Relaxed structures: LaRu3Pb2

In LaRu3Pb2 at 3 GPa, every Ru atom was replaced by Fe, Co or Os. Each began in the structure of LaRu3Pb2, and the atoms and the lattice relaxed at 3 GPa within its symmetry.

LaFe3Pb2 (P6/mmm), at 3 GPa, spin-polarized, relaxed in PBEsol (GPAW):
{"group": "P6/mmm", "cell": {"a": 5.596, "c": 4.246}, "sites": [["Fe", "3g", 0, 0.5, 0.5], ["La", "1a", 0, 0, 0], ["Pb", "2c", "1/3", "2/3", 0]]}

LaCo3Pb2 (P6/mmm), at 3 GPa, relaxed in PBEsol (GPAW):
{"group": "P6/mmm", "cell": {"a": 5.633, "c": 3.958}, "sites": [["Co", "3g", 0, 0.5, 0.5], ["La", "1a", 0, 0, 0], ["Pb", "2c", "1/3", "2/3", 0]]}

LaOs3Pb2 (P6/mmm), at 3 GPa, relaxed in PBEsol (GPAW):
{"group": "P6/mmm", "cell": {"a": 5.691, "c": 4.32}, "sites": [["La", "1a", 0, 0, 0], ["Os", "3g", 0, 0.5, 0.5], ["Pb", "2c", "1/3", "2/3", 0]]}
